Relaxed structures: Ge3Si3N8

In Ge3Si3N8, a fraction x of the Si atoms was replaced by Sn. Every composition used one cell of 14 atoms with 3 of these sites, and the atoms and the lattice relaxed.

Ge3Sn2SiN8 (C2), relaxed in PBEsol:
{"group": "C2", "cell": {"a": 9.884, "b": 6.904, "c": 7.001, "beta": 134.85}, "sites": [["Ge", "2a", 0, 0.1055, 0], ["Ge", "4c", 0.248, 0.2474, 0.5993], ["N", "4c", 0.0239, 0.2584, 0.2383], ["N", "4c", 0.0265, 0.7493, 0.3197], ["N", "4c", 0.2114, 0.0288, 0.7156], ["N", "4c", 0.2225, 0.9636, 0.2188], ["Si", "2b", 0, 0.8915, 0.5], ["Sn", "4c", 0.1317, 0.5041, 0.8833]]}
